Relaxed structures: Pb2TeS

In strained Pb2TeS, one S atom in 7 was replaced by C or Se. All runs used one cell of 28 atoms, in which the atoms and the lattice normal to the strained plane relaxed.

Pb2TeS (R-3m), under -1.5% of biaxial strain in the (0001) plane ({111} on the underlying cubic axes), relaxed in PBE (GPAW):
{"group": "R-3m", "cell": {"a": 4.371, "c": 22.154}, "sites": [["Pb", "6c", 0, 0, 0.2582], ["S", "3a", 0, 0, 0], ["Te", "3b", 0, 0, 0.5]]}

Pb2TeS (R-3m), under -1.5% of biaxial strain in the (0001) plane ({111} on the underlying cubic axes), relaxed in SCAN (VASP):
{"group": "R-3m", "cell": {"a": 4.371, "c": 21.77}, "sites": [["Pb", "6c", 0, 0, 0.2584], ["S", "3a", 0, 0, 0], ["Te", "3b", 0, 0, 0.5]]}

C substituting for S in Pb2TeS (R-3m), under -1.5% of biaxial strain in the (0001) plane ({111} on the underlying cubic axes), 1 in 7, spin-polarized, relaxed in PBE (GPAW):
{"group": "R-3", "cell": {"a": 11.566, "c": 21.605}, "sites": [["C", "3a", 0, 0, 0], ["Pb", "6c", 0, 0, 0.2588], ["Pb", "18f", 0.0363, 0.2077, 0.9297], ["Pb", "18f", 0.0504, 0.2399, 0.4077], ["S", "18f", 0.0489, 0.2395, 0.6654], ["Te", "3b", 0, 0, 0.5], ["Te", "18f", 0.0431, 0.2383, 0.1681]]}

Se substituting for S in Pb2TeS (R-3m), under -1.5% of biaxial strain in the (0001) plane ({111} on the underlying cubic axes), 1 in 7, relaxed in PBE (GPAW):
{"group": "R-3", "cell": {"a": 11.566, "c": 22.264}, "sites": [["Pb", "6c", 0, 0, 0.2584], ["Pb", "18f", 0.0467, 0.2375, 0.4085], ["Pb", "18f", 0.0502, 0.244, 0.9238], ["S", "18f", 0.0461, 0.2365, 0.6667], ["Se", "3a", 0, 0, 0], ["Te", "3b", 0, 0, 0.5], ["Te", "18f", 0.0501, 0.2378, 0.1658]]}

Se substituting for S in Pb2TeS (R-3m), under -1.5% of biaxial strain in the (0001) plane ({111} on the underlying cubic axes), 1 in 7, relaxed in SCAN (VASP):
{"group": "R-3", "cell": {"a": 11.566, "c": 21.882}, "sites": [["Pb", "6c", 0, 0, 0.2585], ["Pb", "18f", 0.0469, 0.2376, 0.4083], ["Pb", "18f", 0.05, 0.244, 0.9241], ["S", "18f", 0.0461, 0.2364, 0.6666], ["Se", "3a", 0, 0, 0], ["Te", "3b", 0, 0, 0.5], ["Te", "18f", 0.0499, 0.2378, 0.1657]]}
